Crystal record: La4O3 (I4/mmm)

This crystal was derived from Y4N3 (I4/mmm) by replacing N by O, then replacing Y by La.

r2SCAN: meta-GGA DFT (VASP), gave the structure
HSE06: hybrid DFT (VASP), at the r2SCAN geometry
PBEsol: plane-wave DFT (VASP), relaxed for itself
MACE-MPA-0: machine-learned potential, relaxed for itself

Computing times, on virtual CPUs of a shared Intel Xeon server
Method | k-points | One run
r2SCAN (VASP) | 9×9×9 | 6.1 min on 2 CPUs
PBEsol (VASP) | 9×9×9 | 5.3 min on 1 CPU
revTPSS (VASP) | 9×9×9 | 13 min on 2 CPUs
OFR2 (VASP) | 9×9×9 | 4.9 min on 4 CPUs
HSE06 (VASP) | 8×8×8 | 57 min on 16 CPUs
MACE-MPA-0 | n/a | under 1 s on 1 CPU
One run is the wall time to compute the 7-atom cell from scratch, at fixed geometry with those k-points, plus any analysis of its bands, orbitals and charges, which differs between methods. HSE06 (VASP) takes its exact exchange from every second k-point along each axis.

HSE06 tends to make a metal's bands too wide and its moments too large, so a GGA is often nearer to measurement. The density of states is a broadened average over interpolated bands, and can be 20% or more from the value at the Fermi level itself.

The crystal is tetragonal (I4/mmm). Its primitive cell in extended XYZ format, in Å:
7
Lattice="2.5646 2.5646 5.2736 2.5646 -2.5646 5.2736 5.1291 0 0" pbc="T T T"
O 0 0 0
O 7.694 0 7.91
O 2.565 0 2.637
La 2.565 0 5.274
La 2.565 0 0
La 5.129 0 2.55
La 5.129 0 7.997

Property | Method and value
Formation energy (eV/atom) | r2SCAN gives −2.630, PBEsol gives −2.517, MACE-MPA-0 gives −2.555
Volume per atom (Å³) | r2SCAN gives 19.82, PBEsol gives 19.06, MACE-MPA-0 gives 19.18
Bulk modulus (GPa) | MACE-MPA-0 gives 109
Density of states at E_F (states/eV per atom) | r2SCAN gives 0.67, HSE06 gives 0.49, PBEsol gives 0.71

It has no band gap in r2SCAN, and the states at the Fermi level are mainly La d and La f. It has none in HSE06 either. r2SCAN in the program GPAW has no result, as it didn't converge within the allowed steps. LDA in the program GPAW has no result, as it didn't converge within the allowed steps.

At 0 K, MACE-MPA-0 finds no imaginary vibration in a supercell of 56 atoms.